LaAuZnGa2 (I-4m2)

This crystal was built from LaCuZnGa2 (I-4m2) by replacing Cu by Au.

We optimised the atoms and lattice with plane-wave r2SCAN, keeping the symmetry. For comparison we relaxed it with the hybrid HSE06.

Computing times, on virtual CPUs of a shared AMD EPYC server
Method | k-points | One run
r2SCAN | 10×10×10 | 90 s on 1 CPU
r2SCAN+D3(BJ)-ATM | 10×10×10 | 64 s on 1 CPU
HSE06 | 8×8×8 | 1.8 min on 6 CPUs
HSE12+SOC | 8×8×8 | 7.8 min on 16 CPUs
One run is the wall time to compute the 5-atom cell from scratch, at fixed geometry with those k-points, plus any analysis of its bands, orbitals and charges, which differs between methods.

The plasma energy is the unscreened one, from the bands' slopes on the Fermi surface, which was sampled on a fine grid of its own, and not on the k-mesh. It is not the plasmon's energy, which is shifted by transitions between bands. Among metals that have been measured, Drude fits to optical data mostly come within 10% of such values for simple and noble metals. They are up to about 40% lower for transition metals and their compounds, and lower still for strongly correlated ones. The mean over directions is a root mean square. Spin-orbit coupling can matter with Au: in tests on metals with 5d elements, it lowered the plasma energy by 5% typically and 17% at most. The resistivity is only the part that phonons cause in a perfect, ordered crystal, by the Boltzmann equation with harmonic phonons and no thermal expansion. In tests, half of 74 compounds measured 1.1 to 2 times r2SCAN's value, or 1.2 to 2.1 times PBEsol's, in part from their defects. A quarter measured more, carbides often several times as much, and a few about a third less than was computed. Spin-orbit coupling is left out, and can matter with Au: in tests with Ta, W, Re, Ir and Pt, leaving it out put the resistivity 4 to 36% low. The mean over directions is the inverse of the mean conductivity, and is near a polycrystal's value. HSE06 tends to make a metal's bands too wide and its moments too large, so a GGA is often nearer to measurement.

Tetragonal, I-4m2 (No. 119), with a = 4.377 Å, c = 10.523 Å
Au 2d (1/2, 0, 1/4)
Zn 2c (0, 1/2, 1/4)
Ga 4e (0, 0, 0.3818)
La 2a (0, 0, 0)

Formation energy (eV/atom): r2SCAN gives −0.673, HSE06 gives −0.673
Volume per atom (Å³): r2SCAN gives 20.16, HSE06 gives 20.37
Resistivity from phonons at 300 K (mean over directions), in μΩ cm: r2SCAN gives 17.1
Drude plasma energy (mean over directions), in eV: r2SCAN gives 5.51

It has no band gap in r2SCAN. It has none in HSE06 or HSE12+SOC either.

At 0 K, r2SCAN finds no imaginary vibration in a supercell of 135 atoms.